Crystal record: AuAg9In2 (Cmmm)

The starting structure is that of Ag3In (Pm-3m), with 1/3 of the In replaced by Au in one ordered arrangement.

The geometry is from PBE (VASP, 450 eV cutoff) under symmetry constraints. Values from the machine-learned potential PET-OMAD-S follow a separate relaxation.

Computing times, on virtual CPUs of a shared server
Method | k-points | One run
PBE (VASP) | 6×6×8 | 2.4 min on 8 CPUs
PET-OMAD-S | n/a | under 1 s on 1 CPU
One run is the wall time to compute the 12-atom cell from scratch, at fixed geometry with those k-points, plus any analysis of its bands, orbitals and charges, which differs between methods.

The density of states is a broadened average over interpolated bands, and can be 20% or more from the value at the Fermi level itself. The k-mesh alone can make changes of about 3% in the density of states, so its trend here is hardly resolved.

Orthorhombic, Cmmm (No. 65), with a = 5.941 Å, b = 17.838 Å, c = 4.211 Å
Ag 4i (0, 0.3351, 0), 4f (1/4, 1/4, 1/2), 2a (0, 0, 0), 8q (0.253, 0.0816, 1/2)
In 4i (0, 0.1657, 0)
Au 2b (0, 1/2, 0)

Property | PBE | PET-OMAD-S
Formation energy (eV/atom) | −0.042 | −0.046
Volume per atom (Å³) | 18.60 | 17.35
Bulk modulus (GPa) | n/a | 107
Density of states within 0.4 eV of E_F (states/eV per atom) | 0.29 | n/a

It has no band gap in PBE.

At 0 K, PET-OMAD-S finds no imaginary vibration in a supercell of 48 atoms.